Computed properties of USbS (I4/mmm)

USbS was derived from UAsTe (I4/mmm) by replacing Te by S, then replacing As by Sb.

Structure relaxed by PBEsol in our DFT code. Also run on that structure: the hybrid HSE06 (our DFT code).

Computing times, on virtual CPUs of a shared AMD EPYC server
Method | k-points | One run
PBEsol (our DFT code) | 9×9×9 | 1.6 min on 1 CPU
r2SCAN (VASP) | 9×9×9 | not given
HSE06 (our DFT code) | 7×7×7 | 2.9 min on 16 CPUs
HISS (our DFT code) | 5×5×5 | 73 s on 12 CPUs
One run is the wall time to compute the 6-atom cell from scratch, at fixed geometry with those k-points, plus any analysis of its bands, orbitals and charges, which differs between methods.

The formation energy's elemental references include the S8 molecule. In compounds of U, Np and Pu the orbital moment opposes the spin and is usually the larger, so a spin moment doesn't compare with a measured moment. Several 5f metals to which DFT gives moments, such as δ-Pu and UAl2, really have no magnetic order. Spin-orbit coupling is strong in a 5f shell, and a method leaves it out unless its name or settings say otherwise. Spin-orbit coupling splits 5f bands by about 1 eV, so the gaps, masses and densities of states of a method without it are rough. PBEsol: Without a Hubbard U, the 5f levels lie too near the Fermi level, and PBEsol's volumes for magnetic 5f compounds are typically 4 to 5% below the measured ones. HSE06: A partly filled 5f shell can settle in one of several states, which need not be the lowest, nor the same in every cell. HSE06 tends to make a metal's bands too wide and its moments too large, so a GGA is often nearer to measurement. The density of states is a broadened average over interpolated bands, and can be 20% or more from the value at the Fermi level itself. Bulk USbS was computed with parallel spins. At its relaxed geometry under PBEsol, the lower of two antiparallel starts ends about 110 meV per magnetic atom higher, and no other order was tried.

data_USbS
_symmetry_space_group_name_H-M 'I4/mmm'
_symmetry_Int_Tables_number 139
_cell_length_a 3.99
_cell_length_b 3.99
_cell_length_c 16.593
_cell_angle_alpha 90
_cell_angle_beta 90
_cell_angle_gamma 90
loop_
_atom_site_label
_atom_site_fract_x
_atom_site_fract_y
_atom_site_fract_z
Sb1 0 0.5 0
S1 0 0 0.3185
U1 0 0 0.1577

Property | PBEsol | HSE06
Formation energy (eV/atom) | −0.842 | n/a
Spin moment per atom (μB) | 0.85 | 0.87
Volume per atom (Å³) | 22.02 | n/a
Density of states at E_F (states/eV per atom) | 1.88 | 0.57

It has no band gap in PBEsol, and the states at the Fermi level are mainly U f. It has none in HSE06 either.

At 0 K, the machine-learned potential MACE-MPA-0 finds no imaginary vibration in a supercell of 24 atoms.